Relaxed structures: Co2CuAl

In Co2CuAl, every Al atom was replaced by Ag or In. Each began in the structure of Co2CuAl, and the atoms and the lattice relaxed within its symmetry.

Co2CuIn (P3m1), held on the lattice of Co2CuAl, spin-polarized, relaxed in PBE (VASP):
{"group": "P3m1", "cell": {"a": 2.617, "c": 8.144}, "sites": [["Co", "1a", 0, 0, 0.0073], ["Co", "1b", "1/3", "2/3", 0.2269], ["Cu", "1c", "2/3", "1/3", 0.7702], ["In", "1a", 0, 0, 0.4956]]}
